Relaxed structures: C

Biaxial strain was applied to pure C in the (0001) plane. Positive strain is tensile. The atoms and the rest of the lattice relaxed, so that the only stress is the imposed one.

C (P63/mmc), +0.5% biaxial strain in the (0001) plane, relaxed in LDA (ABINIT):
{"group": "P6_3/mmc", "cell": {"a": 2.461, "c": 6.679}, "sites": [["C", "2b", 0, 0, 0.25], ["C", "2c", "1/3", "2/3", 0.25]]}

C (P63/mmc), +1% biaxial strain in the (0001) plane, relaxed in LDA (ABINIT):
{"group": "P6_3/mmc", "cell": {"a": 2.473, "c": 6.684}, "sites": [["C", "2b", 0, 0, 0.25], ["C", "2c", "1/3", "2/3", 0.25]]}

C (P63/mmc), +1.5% biaxial strain in the (0001) plane, relaxed in rev-vdW-DF2 (Quantum ESPRESSO):
{"group": "P6_3/mmc", "cell": {"a": 2.505, "c": 6.639}, "sites": [["C", "2b", 0, 0, 0.25], ["C", "2c", "1/3", "2/3", 0.25]]}

C (P63/mmc), +1.5% biaxial strain in the (0001) plane, relaxed in LDA (ABINIT):
{"group": "P6_3/mmc", "cell": {"a": 2.485, "c": 6.69}, "sites": [["C", "2b", 0, 0, 0.25], ["C", "2c", "1/3", "2/3", 0.25]]}

C (P63/mmc), +1.5% biaxial strain in the (0001) plane, relaxed in r2SCAN+rVV10 (VASP):
{"group": "P6_3/mmc", "cell": {"a": 2.494, "c": 6.675}, "sites": [["C", "2b", 0, 0, 0.25], ["C", "2c", "1/3", "2/3", 0.25]]}

C (P63/mmc), +1.5% biaxial strain in the (0001) plane, other dimensions held, relaxed in rev-vdW-DF2 (Quantum ESPRESSO):
{"group": "P6_3/mmc", "cell": {"a": 2.505, "c": 6.619}, "sites": [["C", "2b", 0, 0, 0.25], ["C", "2c", "1/3", "2/3", 0.25]]}

C (P63/mmc), +1.5% biaxial strain in the (0001) plane, other dimensions held, relaxed in LDA (ABINIT):
{"group": "P6_3/mmc", "cell": {"a": 2.485, "c": 6.671}, "sites": [["C", "2b", 0, 0, 0.25], ["C", "2c", "1/3", "2/3", 0.25]]}

C (P63/mmc), +1.5% biaxial strain in the (0001) plane, other dimensions held, relaxed in r2SCAN+rVV10 (VASP):
{"group": "P6_3/mmc", "cell": {"a": 2.494, "c": 6.652}, "sites": [["C", "2b", 0, 0, 0.25], ["C", "2c", "1/3", "2/3", 0.25]]}
